Relaxed structures: Bi2CN2O2

In Bi2CN2O2, every C atom was replaced by Si or Ge. Each began in the structure of Bi2CN2O2, and the atoms and the lattice relaxed within its symmetry.

Bi2CN2O2 (P-3m1), relaxed in r2SCAN (VASP):
{"group": "P-3m1", "cell": {"a": 3.918, "c": 8.238}, "sites": [["Bi", "2d", "1/3", "2/3", 0.3171], ["C", "1a", 0, 0, 0], ["N", "2c", 0, 0, 0.1494], ["O", "2d", "1/3", "2/3", 0.5954]]}

Bi2CN2O2 (P-3m1), relaxed in LDA (GPAW):
{"group": "P-3m1", "cell": {"a": 3.853, "c": 8.155}, "sites": [["Bi", "2d", "1/3", "2/3", 0.3165], ["C", "1a", 0, 0, 0], ["N", "2c", 0, 0, 0.1505], ["O", "2d", "1/3", "2/3", 0.595]]}

Bi2CN2O2 (P-3m1), relaxed in SCAN (VASP):
{"group": "P-3m1", "cell": {"a": 3.903, "c": 8.232}, "sites": [["Bi", "2d", "1/3", "2/3", 0.317], ["C", "1a", 0, 0, 0], ["N", "2c", 0, 0, 0.1491], ["O", "2d", "1/3", "2/3", 0.5954]]}

Bi2CN2O2 (P-3m1), relaxed in vdW-DF-C09 (SIESTA):
{"group": "P-3m1", "cell": {"a": 3.925, "c": 8.312}, "sites": [["Bi", "2d", "1/3", "2/3", 0.3147], ["C", "1a", 0, 0, 0], ["N", "2c", 0, 0, 0.1518], ["O", "2d", "1/3", "2/3", 0.5962]]}

Bi2SiN2O2 (P-3m1), relaxed in PBEsol (VASP):
{"group": "P-3m1", "cell": {"a": 3.866, "c": 9.039}, "sites": [["Bi", "2d", "1/3", "2/3", 0.3309], ["N", "2c", 0, 0, 0.1784], ["O", "2d", "1/3", "2/3", 0.5871], ["Si", "1a", 0, 0, 0]]}

Bi2SiN2O2 (P-3m1), relaxed in LDA (GPAW):
{"group": "P-3m1", "cell": {"a": 3.821, "c": 8.974}, "sites": [["Bi", "2d", "1/3", "2/3", 0.3311], ["N", "2c", 0, 0, 0.1791], ["O", "2d", "1/3", "2/3", 0.5863], ["Si", "1a", 0, 0, 0]]}

Bi2SiN2O2 (P-3m1), relaxed in SCAN (VASP):
{"group": "P-3m1", "cell": {"a": 3.882, "c": 9.031}, "sites": [["Bi", "2d", "1/3", "2/3", 0.3317], ["N", "2c", 0, 0, 0.1766], ["O", "2d", "1/3", "2/3", 0.5871], ["Si", "1a", 0, 0, 0]]}

Bi2SiN2O2 (P-3m1), relaxed in vdW-DF-C09 (SIESTA):
{"group": "P-3m1", "cell": {"a": 3.897, "c": 9.144}, "sites": [["Bi", "2d", "1/3", "2/3", 0.3294], ["N", "2c", 0, 0, 0.1784], ["O", "2d", "1/3", "2/3", 0.5874], ["Si", "1a", 0, 0, 0]]}

Bi2GeN2O2 (P-3m1), relaxed in r2SCAN (VASP):
{"group": "P-3m1", "cell": {"a": 3.909, "c": 9.186}, "sites": [["Bi", "2d", "1/3", "2/3", 0.3348], ["Ge", "1a", 0, 0, 0], ["N", "2c", 0, 0, 0.1842], ["O", "2d", "1/3", "2/3", 0.5861]]}

Bi2GeN2O2 (P-3m1), relaxed in PBEsol (VASP):
{"group": "P-3m1", "cell": {"a": 3.879, "c": 9.171}, "sites": [["Bi", "2d", "1/3", "2/3", 0.3336], ["Ge", "1a", 0, 0, 0], ["N", "2c", 0, 0, 0.185], ["O", "2d", "1/3", "2/3", 0.5863]]}

Bi2GeN2O2 (P-3m1), relaxed in LDA (GPAW):
{"group": "P-3m1", "cell": {"a": 3.833, "c": 9.126}, "sites": [["Bi", "2d", "1/3", "2/3", 0.3341], ["Ge", "1a", 0, 0, 0], ["N", "2c", 0, 0, 0.1874], ["O", "2d", "1/3", "2/3", 0.5852]]}

Bi2GeN2O2 (P-3m1), relaxed in SCAN (VASP):
{"group": "P-3m1", "cell": {"a": 3.899, "c": 9.195}, "sites": [["Bi", "2d", "1/3", "2/3", 0.3351], ["Ge", "1a", 0, 0, 0], ["N", "2c", 0, 0, 0.1862], ["O", "2d", "1/3", "2/3", 0.5858]]}

Bi2GeN2O2 (P-3m1), relaxed in vdW-DF-C09 (SIESTA):
{"group": "P-3m1", "cell": {"a": 3.912, "c": 9.294}, "sites": [["Bi", "2d", "1/3", "2/3", 0.3326], ["Ge", "1a", 0, 0, 0], ["N", "2c", 0, 0, 0.1859], ["O", "2d", "1/3", "2/3", 0.5864]]}

Bi2SiN2O2 (P-3m1), held on the lattice of Bi2CN2O2, relaxed in r2SCAN (VASP):
{"group": "P-3m1", "cell": {"a": 3.918, "c": 8.239}, "sites": [["Bi", "2d", "1/3", "2/3", 0.3271], ["N", "2c", 0, 0, 0.1913], ["O", "2d", "1/3", "2/3", 0.592], ["Si", "1a", 0, 0, 0]]}

Bi2SiN2O2 (P-3m1), held on the lattice of Bi2CN2O2, relaxed in PBEsol (VASP):
{"group": "P-3m1", "cell": {"a": 3.897, "c": 8.233}, "sites": [["Bi", "2d", "1/3", "2/3", 0.3262], ["N", "2c", 0, 0, 0.1931], ["O", "2d", "1/3", "2/3", 0.5921], ["Si", "1a", 0, 0, 0]]}

Bi2SiN2O2 (P-3m1), held on the lattice of Bi2CN2O2, relaxed in LDA (GPAW):
{"group": "P-3m1", "cell": {"a": 3.853, "c": 8.155}, "sites": [["Bi", "2d", "1/3", "2/3", 0.3261], ["N", "2c", 0, 0, 0.1943], ["O", "2d", "1/3", "2/3", 0.591], ["Si", "1a", 0, 0, 0]]}

Bi2SiN2O2 (P-3m1), held on the lattice of Bi2CN2O2, relaxed in SCAN (VASP):
{"group": "P-3m1", "cell": {"a": 3.903, "c": 8.232}, "sites": [["Bi", "2d", "1/3", "2/3", 0.3268], ["N", "2c", 0, 0, 0.1909], ["O", "2d", "1/3", "2/3", 0.5925], ["Si", "1a", 0, 0, 0]]}

Bi2SiN2O2 (P-3m1), held on the lattice of Bi2CN2O2, relaxed in vdW-DF-C09 (SIESTA):
{"group": "P-3m1", "cell": {"a": 3.925, "c": 8.312}, "sites": [["Bi", "2d", "1/3", "2/3", 0.3248], ["N", "2c", 0, 0, 0.1931], ["O", "2d", "1/3", "2/3", 0.5934], ["Si", "1a", 0, 0, 0]]}
